Relaxed structures: NbMoS2Se2

One point defect at a time was put into NbMoS2Se2: S vacancy; Mo vacancy; Nb-on-Mo antisite. The perfect cell has 24 atoms. Its lattice was held, and the atoms relaxed.

A neutral S vacancy in NbMoS2Se2 (P-6m2), 24-atom cell, relaxed in r2SCAN+D3(BJ) (VASP):
{"group": "P3m1", "cell": {"a": 6.636, "c": 12.508}, "sites": [["Mo", "1a", 0, 0, 0.4994], ["Mo", "3d", 0.0001, 0.5001, 0.4996], ["Nb", "1b", "1/3", "2/3", 0.9964], ["Nb", "3d", 0.3644, 0.1822, 0.9972], ["S", "1a", 0, 0, 0.9075], ["S", "3d", 0.0041, 0.502, 0.1249], ["S", "3d", 0.5007, 0.0013, 0.8693], ["Se", "1b", "1/3", "2/3", 0.3675], ["Se", "1b", "1/3", "2/3", 0.6313], ["Se", "3d", 0.3327, 0.1663, 0.6314], ["Se", "3d", 0.3331, 0.1666, 0.3675]]}

A neutral Nb-on-Mo antisite in NbMoS2Se2 (P-6m2), 24-atom cell, relaxed in r2SCAN+D3(BJ) (VASP):
{"group": "P-6m2", "cell": {"a": 6.636, "c": 12.508}, "sites": [["Mo", "3k", 0.5004, 0.0007, 0.5], ["Nb", "1b", 0, 0, 0.5], ["Nb", "1c", "1/3", "2/3", 0], ["Nb", "3j", 0.3224, 0.1612, 0], ["S", "2g", 0, 0, 0.1278], ["S", "6n", 0.5011, 0.0021, 0.1229], ["Se", "2h", "1/3", "2/3", 0.3683], ["Se", "6n", 0.3377, 0.1689, 0.3666]]}

A neutral Nb-on-Mo antisite in NbMoS2Se2 (P-6m2), 24-atom cell, relaxed in PBE+D3(BJ) (GPAW):
{"group": "P-6m2", "cell": {"a": 6.573, "c": 12.2}, "sites": [["Mo", "3k", 0.5007, 0.0014, 0.5], ["Nb", "1b", 0, 0, 0.5], ["Nb", "1c", "1/3", "2/3", 0], ["Nb", "3j", 0.3324, 0.1662, 0], ["S", "2g", 0, 0, 0.1287], ["S", "6n", 0.5, 0.0001, 0.1284], ["Se", "2h", "1/3", "2/3", 0.3637], ["Se", "6n", 0.3373, 0.1687, 0.3615]]}
